Relaxed structures: NbWS2Te2

The amount of Ta in NbWS2Te2 was varied, by putting it in place of one Nb atom in cells of 54 and 24 atoms. In each cell the atoms and the lattice relaxed.

Ta substituting for Nb in NbWS2Te2 (P3m1), 11.1% Ta, relaxed in PBE+D3(BJ) (doubtful: the cells may differ in a second way, such as a distortion that only some of them made, so their differences needn't come from the stated change):
{"group": "R3m", "cell": {"a": 10.179, "c": 38.752}, "sites": [["Nb", "3a", 0, 0, 0.2976], ["Nb", "3a", 0, 0, 0.9633], ["Nb", "18c", 0.01, 0.3341, 0.9632], ["S", "3a", 0, 0, 0.1847], ["S", "3a", 0, 0, 0.5181], ["S", "3a", 0, 0, 0.8515], ["S", "9b", 0.2154, 0.1077, 0.2578], ["S", "9b", 0.2205, 0.441, 0.2596], ["S", "9b", 0.2207, 0.4414, 0.5925], ["S", "18c", 0.0004, 0.3335, 0.8514], ["Ta", "3a", 0, 0, 0.628], ["Te", "3a", 0, 0, 0.0981], ["Te", "3a", 0, 0, 0.4318], ["Te", "3a", 0, 0, 0.7649], ["Te", "9b", 0.2213, 0.1106, 0.0143], ["Te", "9b", 0.222, 0.444, 0.3463], ["Te", "9b", 0.2221, 0.4442, 0.016], ["Te", "18c", 0.0003, 0.3336, 0.4316], ["W", "9b", 0.2219, 0.1109, 0.1472], ["W", "9b", 0.222, 0.444, 0.1473], ["W", "9b", 0.2222, 0.1111, 0.814]]}

Ta substituting for Nb in NbWS2Te2 (P3m1), 25% Ta, relaxed in PBE+D3(BJ) (doubtful: the cells may differ in a second way, such as a distortion that only some of them made, so their differences needn't come from the stated change):
{"group": "P3m1", "cell": {"a": 6.792, "c": 12.906}, "sites": [["Nb", "3d", 0.0133, 0.5067, 0.7762], ["S", "1a", 0, 0, 0.1123], ["S", "1b", "1/3", "2/3", 0.8947], ["S", "3d", 0.3377, 0.1689, 0.8882], ["S", "3d", 0.5, 0, 0.1125], ["Ta", "1a", 0, 0, 0.7806], ["Te", "1a", 0, 0, 0.3723], ["Te", "1b", "1/3", "2/3", 0.6182], ["Te", "3d", 0.3315, 0.1657, 0.6254], ["Te", "3d", 0.5002, 0.0004, 0.3718], ["W", "1b", "1/3", "2/3", 0.225], ["W", "3d", 0.3328, 0.1664, 0.2249]]}
